Relaxed structures: Pb

In pure Pb, a fraction x of the Pb atoms was replaced by Ag. Every composition used one cell of 4 atoms, and the atoms and the lattice relaxed.

Pb (Fm-3m), relaxed in LAK (VASP):
{"group": "Fm-3m", "cell": {"a": 5.206}, "sites": [["Pb", "4a", 0, 0, 0]]}

AgPb3 (Pm-3m), unstable to distortion according to a learned potential, relaxed in PBE (Quantum ESPRESSO):
{"group": "Pm-3m", "cell": {"a": 4.837}, "sites": [["Ag", "1a", 0, 0, 0], ["Pb", "3c", 0, 0.5, 0.5]]}

AgPb (P4/mmm), relaxed in PBE (Quantum ESPRESSO):
{"group": "P4/mmm", "cell": {"a": 3.55, "c": 3.887}, "sites": [["Ag", "1a", 0, 0, 0], ["Pb", "1d", 0.5, 0.5, 0.5]]}

Ag3Pb (Pm-3m), relaxed in LAK (VASP):
{"group": "Pm-3m", "cell": {"a": 4.492}, "sites": [["Ag", "3d", 0, 0, 0.5], ["Pb", "1b", 0.5, 0.5, 0.5]]}
